Relaxed structures: HfC

In HfC, one Hf atom in 16 was replaced by Rh or Gd. All runs used one cell of 32 atoms, in which the atoms and the lattice relaxed.

Rh substituting for Hf in HfC (Fm-3m), 1 in 16, relaxed in PBEsol:
{"group": "Im-3m", "cell": {"a": 9.179}, "sites": [["C", "8c", 0.25, 0.25, 0.25], ["C", "12d", 0, 0.25, 0.5], ["C", "12e", 0, 0, 0.2501], ["Hf", "6b", 0, 0, 0.5], ["Hf", "24h", 0, 0.2486, 0.2486], ["Rh", "2a", 0, 0, 0]]}

Rh substituting for Hf in HfC (Fm-3m), 1 in 16, relaxed in r2SCAN:
{"group": "Im-3m", "cell": {"a": 9.247}, "sites": [["C", "8c", 0.25, 0.25, 0.25], ["C", "12d", 0, 0.25, 0.5], ["C", "12e", 0, 0, 0.2512], ["Hf", "6b", 0, 0, 0.5], ["Hf", "24h", 0, 0.2484, 0.2484], ["Rh", "2a", 0, 0, 0]]}

Gd substituting for Hf in HfC (Fm-3m), 1 in 16, spin-polarized, relaxed in PBEsol:
{"group": "Im-3m", "cell": {"a": 9.263}, "sites": [["C", "8c", 0.25, 0.25, 0.25], ["C", "12d", 0, 0.25, 0.5], ["C", "12e", 0, 0, 0.2573], ["Gd", "2a", 0, 0, 0], ["Hf", "6b", 0, 0, 0.5], ["Hf", "24h", 0, 0.251, 0.251]]}

Gd substituting for Hf in HfC (Fm-3m), 1 in 16, spin-polarized, relaxed in r2SCAN:
{"group": "Im-3m", "cell": {"a": 9.335}, "sites": [["C", "8c", 0.25, 0.25, 0.25], ["C", "12d", 0, 0.25, 0.5], ["C", "12e", 0, 0, 0.2582], ["Gd", "2a", 0, 0, 0], ["Hf", "6b", 0, 0, 0.5], ["Hf", "24h", 0, 0.251, 0.251]]}
